Computed properties of Ca3Cu3AsPSb (P-62c)

This crystal was derived from Ca3Ag3As2Sb (P-62m) by replacing Ag by Cu, then replacing 50% of the As by P in an ordered pattern.

VASP relaxed the cell in r2SCAN, with PBE PAW potentials (P, Ca_sv, Cu, As, Sb), a 500 eV cutoff, Gaussian smearing of 0.02 eV. That geometry also served for the hybrid HSE06 (VASP). A copy was also relaxed with PBEsol (VASP) and the machine-learned potential PET-OMAD-S.

Computing times, on virtual CPUs of a shared Intel Xeon server
Method | k-points | One run
r2SCAN (VASP) | 4×4×3 | not given
r2SCAN (GPAW) | 4×4×3 | 6.7 min on 8 CPUs
PBEsol (VASP) | 4×4×3 | not given
r2SCAN50 (VASP) | 2×2×2 | not given
HSE06 (VASP) | 2×2×2 | not given
PET-OMAD-S | n/a | under 1 s on 1 CPU
One run is the wall time to compute the 18-atom cell from scratch, at fixed geometry with those k-points, plus any analysis of its bands, orbitals and charges, which differs between methods.

Spin-orbit coupling is left out of the properties listed below, though the crystal holds Sb. The formation energy's elemental references include orthorhombic P.

The crystal is hexagonal (P-62c). Its primitive cell in fractional coordinates:
a, b, c = 6.875, 6.875, 8.511 Å; α, β, γ = 90°, 90°, 120°
Ca 0.4409 0 0
Ca 0.4409 0 0.5
Ca 0.5591 0.5591 0
Ca 0.5591 0.5591 0.5
Ca 0 0.4409 0
Ca 0 0.4409 0.5
P 0.3333 0.6667 0.25
P 0.6667 0.3333 0.75
As 0.3333 0.6667 0.75
As 0.6667 0.3333 0.25
Cu 0.7347 0.9832 0.25
Cu 0.7515 0.0168 0.75
Cu 0.2485 0.2653 0.25
Cu 0.2653 0.2485 0.75
Cu 0.0168 0.7515 0.25
Cu 0.9832 0.7347 0.75
Sb 0 0 0
Sb 0 0 0.5

Property | r2SCAN | HSE06 | PBEsol | PET-OMAD-S
Band gap (eV) | 0.00 | 0.28 | 0.00 | n/a
Formation energy (eV/atom) | −0.809 | n/a | −0.732 | −0.738
Volume per atom (Å³) | 19.35 | n/a | 18.69 | 18.64
Bulk modulus (GPa) | n/a | n/a | n/a | 72

It has no band gap in r2SCAN.

At 0 K, PET-OMAD-S finds no imaginary vibration in a supercell of 72 atoms.